Crystal record: FeCo4ZnGa2 (P4/mmm)

FeCo4ZnGa2 was modelled from FeIr4ZnGa2 (P4/mmm) by replacing Ir by Co.

The geometry is from PBEsol (VASP, 450 eV cutoff) under symmetry constraints. Single-point runs followed with the hybrid HSE06 (our DFT code).

Computing times, on virtual CPUs of a shared AMD EPYC server
Method | k-points | One run
PBEsol (VASP) | 8×8×6 | not given
r2SCAN (our DFT code) | 8×8×6 | 82 s on 1 CPU
HSE06 (our DFT code) | 8×8×6 | 84 s on 12 CPUs
HISS (our DFT code) | 8×8×6 | 77 s on 12 CPUs
PBEsol+DMFT (w2dynamics) | 10×10×6 | not given
One run is the wall time to compute the 8-atom cell from scratch, at fixed geometry with those k-points, plus any analysis of its bands, orbitals and charges, which differs between methods. DMFT's k-points and times are for primitive cells, which can have fewer atoms, and one run covers its bands and all the iterations of its loop.

The anisotropy is the energy with the spins across an axis, as a mean over such directions, less that with them along it. Here that axis is the crystal's main axis of symmetry. It is the spin-orbit part alone, with no dipolar or shape energy, for a perfectly ordered crystal at 0 K, from the magnetic force theorem on a finer k-mesh than the one listed (in the first method, 16×16×12). In tests on 17 metals, PBEsol gave the measured sign for 16, but came within a factor of two for only 10. HSE06 tends to make a metal's bands too wide and its moments too large, so a GGA is often nearer to measurement. Bulk FeCo4ZnGa2 (FeCo4ZnGa2) was computed with parallel spins. At its relaxed geometry under PBEsol, the lower of two antiparallel starts ends within 15 meV per magnetic atom, so the true order is left open.

{"space_group": "P4/mmm (No. 123)", "abc_angstrom": [3.988, 3.988, 5.644], "angles": [90, 90, 90], "sites": [["Fe", "1a", 0, 0, 0], ["Zn", "1d", 0.5, 0.5, 0.5], ["Ga", "1b", 0, 0, 0.5], ["Ga", "1c", 0.5, 0.5, 0], ["Co", "4i", 0, 0.5, 0.2449]]}

Property | Method and value
Formation energy (eV/atom) | PBEsol gives −0.218
Spin moment per atom (μB) | PBEsol gives 0.59, HSE06 gives 0.98
Volume per atom (Å³) | PBEsol gives 11.22
Magnetocrystalline anisotropy (positive for an easy axis), in meV/atom | PBEsol gives 0.009

It has no band gap in PBEsol, and the states at the Fermi level are mainly Co d. It has none in HSE06 or HISS either. Dynamical mean-field theory (PBEsol+DMFT in w2dynamics; U = 7.3 eV and J = 0.88 eV on Co d; U = 6.6 eV and J = 0.82 eV on Fe d) describes the paramagnet at 600 K. Such results depend on U and J. The paramagnet is a bad metal, in which d electrons of Fe scatter too strongly to form quasiparticles, so it has no mass enhancement. It has unscreened d moments of up to 2.5 μB.

At 0 K, PBEsol in our DFT code finds no imaginary vibration at the zone centre.